Computed properties of CaY2S3 (P-3m1)

CaY2S3 was built from CaLa2S3 (P-3m1) by replacing La by Y.

The geometry is from r2SCAN (500 eV cutoff) under symmetry constraints. Values from PBEsol follow a separate relaxation.

Computing times, on virtual CPUs of a shared AMD EPYC server
Method | k-points | One run
r2SCAN | 11×11×4 | 33 s on 1 CPU
PBEsol | 11×11×4 | 21 s on 1 CPU
r2SCAN+SOC | 11×11×4 | 62 s on 1 CPU
HSE06 | 9×9×3 | 45 s on 2 CPUs
HISS+SOC | 9×9×3 | 2.7 min on 8 CPUs
One run is the wall time to compute the 6-atom cell from scratch, at fixed geometry with those k-points, plus any analysis of its bands, orbitals and charges, which differs between methods.

The formation energy's elemental references include the S8 molecule. The plasma energy is the unscreened one, from the bands' slopes on the Fermi surface, which was sampled on a fine grid of its own, and not on the k-mesh. It is not the plasmon's energy, which is shifted by transitions between bands. Among metals that have been measured, Drude fits to optical data mostly come within 10% of such values for simple and noble metals. They are up to about 40% lower for transition metals and their compounds, and lower still for strongly correlated ones. The mean over directions is a root mean square, and can be far from the value in any one direction: here the values in the basal plane and along c differ by a factor of up to 2.2. The resistivity is only the part that phonons cause in a perfect, ordered crystal, by the Boltzmann equation with harmonic phonons and no thermal expansion. In tests, half of 74 compounds measured 1.1 to 2 times r2SCAN's value, or 1.2 to 2.1 times PBEsol's, in part from their defects. A quarter measured more, carbides often several times as much, and a few about a third less than was computed. The mean over directions is the inverse of the mean conductivity, and is near a polycrystal's value.

Property | Method and value
Formation energy (eV/atom) | r2SCAN gives −2.364, PBEsol gives −2.183
Volume per atom (Å³) | r2SCAN gives 21.67, PBEsol gives 20.89
Resistivity from phonons at 300 K (mean over directions), in μΩ cm | r2SCAN gives 48.7, PBEsol gives 34.3
Drude plasma energy (mean over directions), in eV | r2SCAN gives 3.53, PBEsol gives 3.81

It has no band gap in r2SCAN, and the states at the Fermi level are mainly Y d. It has none in HSE06 or HISS+SOC either.

At 0 K, r2SCAN finds no imaginary vibration in a supercell of 192 atoms.

The crystal is trigonal, P-3m1 (No. 164), with a = 3.942 Å, c = 9.661 Å. Its sites are S 1b (0, 0, 1/2), 2d (2/3, 1/3, 0.171); Ca 1a (0, 0, 0); Y 2d (1/3, 2/3, 0.344).